Relaxed structures: MgSc2Ru4Al

One point defect at a time was put into MgSc2Ru4Al: Al vacancy; Ru vacancy. The perfect cell has 32 atoms. Its lattice was held, and the atoms relaxed.

MgSc2Ru4Al (P4/mmm), relaxed in r2SCAN:
{"group": "P4/mmm", "cell": {"a": 4.406, "c": 6.249}, "sites": [["Al", "1c", 0.5, 0.5, 0], ["Mg", "1b", 0, 0, 0.5], ["Ru", "4i", 0, 0.5, 0.2397], ["Sc", "1a", 0, 0, 0], ["Sc", "1d", 0.5, 0.5, 0.5]]}

MgSc2Ru4Al (P4/mmm), relaxed in PBEsol:
{"group": "P4/mmm", "cell": {"a": 4.381, "c": 6.213}, "sites": [["Al", "1c", 0.5, 0.5, 0], ["Mg", "1b", 0, 0, 0.5], ["Ru", "4i", 0, 0.5, 0.2399], ["Sc", "1a", 0, 0, 0], ["Sc", "1d", 0.5, 0.5, 0.5]]}

A neutral Al vacancy in MgSc2Ru4Al (P4/mmm), 32-atom cell, relaxed in r2SCAN:
{"group": "I4/mmm", "cell": {"a": 8.812, "c": 12.498}, "sites": [["Al", "2b", 0, 0, 0.5], ["Al", "4c", 0, 0.5, 0], ["Mg", "8f", 0.25, 0.25, 0.25], ["Ru", "16n", 0, 0.2301, 0.0963], ["Ru", "16n", 0, 0.2523, 0.3755], ["Sc", "4d", 0, 0.5, 0.25], ["Sc", "4e", 0, 0, 0.2557], ["Sc", "8h", 0.2306, 0.2306, 0.5]]}

A neutral Al vacancy in MgSc2Ru4Al (P4/mmm), 32-atom cell, relaxed in PBEsol:
{"group": "I4/mmm", "cell": {"a": 8.763, "c": 12.425}, "sites": [["Al", "2a", 0, 0, 0], ["Al", "4c", 0, 0.5, 0], ["Mg", "8f", 0.25, 0.25, 0.25], ["Ru", "16n", 0, 0.2283, 0.4015], ["Ru", "16n", 0, 0.2522, 0.124], ["Sc", "4d", 0, 0.5, 0.25], ["Sc", "4e", 0, 0, 0.244], ["Sc", "8h", 0.2323, 0.2323, 0]]}

A neutral Ru vacancy in MgSc2Ru4Al (P4/mmm), 32-atom cell, relaxed in r2SCAN:
{"group": "Imm2", "cell": {"a": 8.812, "b": 8.812, "c": 12.498}, "sites": [["Al", "4d", 0, 0.253, 0.7492], ["Al", "4d", 0, 0.2583, 0.2455], ["Mg", "4c", 0.248, 0.5, 0.0009], ["Mg", "4c", 0.2485, 0.5, 0.502], ["Ru", "2a", 0, 0, 0.1296], ["Ru", "2a", 0, 0, 0.6325], ["Ru", "2a", 0, 0, 0.8706], ["Ru", "2b", 0, 0.5, 0.1274], ["Ru", "2b", 0, 0.5, 0.3698], ["Ru", "2b", 0, 0.5, 0.6315], ["Ru", "2b", 0, 0.5, 0.8685], ["Ru", "8e", 0.249, 0.2461, 0.8693], ["Ru", "8e", 0.2495, 0.2506, 0.6304], ["Sc", "4c", 0.2411, 0, 0.2544], ["Sc", "4c", 0.2498, 0, 0.7493], ["Sc", "4d", 0, 0.2501, 0.9993], ["Sc", "4d", 0, 0.2502, 0.5]]}

A neutral Ru vacancy in MgSc2Ru4Al (P4/mmm), 32-atom cell, relaxed in PBEsol:
{"group": "Imm2", "cell": {"a": 8.763, "b": 8.763, "c": 12.425}, "sites": [["Al", "4d", 0, 0.2528, 0.7489], ["Al", "4d", 0, 0.2567, 0.2466], ["Mg", "4c", 0.2476, 0.5, 0.5021], ["Mg", "4c", 0.2498, 0.5, 0.0002], ["Ru", "2a", 0, 0, 0.128], ["Ru", "2a", 0, 0, 0.6331], ["Ru", "2a", 0, 0, 0.8706], ["Ru", "2b", 0, 0.5, 0.1274], ["Ru", "2b", 0, 0.5, 0.37], ["Ru", "2b", 0, 0.5, 0.6325], ["Ru", "2b", 0, 0.5, 0.8678], ["Ru", "8e", 0.2476, 0.2453, 0.8694], ["Ru", "8e", 0.2493, 0.2512, 0.6304], ["Sc", "4c", 0.2374, 0, 0.2558], ["Sc", "4c", 0.2496, 0.5, 0.2489], ["Sc", "4d", 0, 0.2484, 0.4986], ["Sc", "4d", 0, 0.2507, 0.9996]]}
